Computed properties of CoCu3Al2 (P4mm)

This crystal was built from CoNi3Al2 (P4mm; itself made from Al by substitution) by replacing Ni by Cu.

Structure relaxed by PBEsol in the program VASP. Relaxed separately: the machine-learned potential MACE-MPA-0.

Computing times, on virtual CPUs of a shared Intel Xeon server
Method | k-points | One run
PBEsol (VASP) | 12×12×4 | 91 s on 1 CPU
r2SCAN (VASP) | 12×12×4 | 4.3 min on 2 CPUs
MACE-MPA-0 | n/a | under 1 s on 1 CPU
One run is the wall time to compute the 6-atom cell from scratch, at fixed geometry with those k-points, plus any analysis of its bands, orbitals and charges, which differs between methods.

The properties listed below are for a state with no moment on Co. The density of states is a broadened average over interpolated bands, and can be 20% or more from the value at the Fermi level itself.

The crystal is tetragonal (P4mm). Its primitive cell in POSCAR format:
CoCu3Al2
1.0
2.9155 0 0
0 2.9155 0
0 0 8.3946
Al Co Cu
2 1 3
Direct
0.5 0.5 0.1719
0 0 0.6556
0.5 0.5 0.505
0 0 0.9993
0 0 0.3361
0.5 0.5 0.8321

Method | Formation energy (eV/atom) | Volume per atom (Å³) | Bulk modulus (GPa) | Density of states at E_F (states/eV per atom)
PBEsol | −0.213 | 11.89 | n/a | 0.41
MACE-MPA-0 | −0.218 | 12.26 | 138 | n/a

It has no band gap in PBEsol, and the states at the Fermi level are mainly Co d and Cu d. The force field EAM has no result, as it relaxes the parent to another structure.

At 0 K, MACE-MPA-0 finds no imaginary vibration in a supercell of 24 atoms.